Cu2GaAlS3Se (P1)

This crystal was built from Cu2InAlS3Se (P1) by replacing In by Ga.

How was it computed?
We optimised the atoms and lattice with plane-wave r2SCAN. For comparison we relaxed it with the hybrid HSE06 and PBEsol.

Computing times, on virtual CPUs of a shared AMD EPYC server
Method | k-points | One run
r2SCAN | 5×5×5 | 2.6 min on 1 CPU
PBEsol | 5×5×5 | 83 s on 1 CPU
HSE06 | 3×3×3 | 1.7 min on 1 CPU
PBEsol0+SOC | 3×3×3 | 3.5 min on 8 CPUs
One run is the wall time to compute the 8-atom cell from scratch, at fixed geometry with those k-points, plus any analysis of its bands, orbitals and charges, which differs between methods. Semilocal runs correct the energies, forces and stresses of HSE06 and PBEsol0+SOC for a coarse k-mesh, and a single run's time leaves them out.

The formation energy's elemental references include the S8 molecule. The HSE06 k-mesh is coarse, which can put its gap about 0.05 eV off.

Where are the atoms?
The crystal is triclinic (P1). Its primitive cell in extended XYZ format, in Å:
8
Lattice="5.3848 0.0113 -0.0076 -0.0131 5.3736 -0.009 -2.7036 -2.676 5.3245" pbc="T T T"
Al -0.129 0.125 5.284
S -1.423 1.409 3.933
S 1.293 1.434 1.254
S 3.918 4.11 1.243
Cu -0.004 5.365 0.002
Cu -0.163 2.694 2.509
Se 1.249 -1.285 3.941
Ga 2.638 0.113 2.578

What does the calculation predict?
Property | r2SCAN | HSE06 | PBEsol
Band gap (eV) | 1.51 | 2.38 | 1.03
Formation energy (eV/atom) | −0.806 | −0.823 | −0.677
Volume per atom (Å³) | 19.23 | 19.57 | 18.91
Bulk modulus (GPa) | n/a | n/a | 85
Harmonic-mean electron mass (m_e) | 0.200 | 0.207 | 0.153
Harmonic-mean hole mass (m_e) | 0.55 | 0.55 | 0.41

In r2SCAN the gap is direct; the valence edge is mainly Cu d and S p; the conduction edge is mainly S s, Cu s and Ga s. The hybrid PBEsol0+SOC in a DFT program disagrees on the band gap, giving 3.11 eV.

What is known of its stability?
At 0 K, r2SCAN finds no imaginary vibration at the zone centre.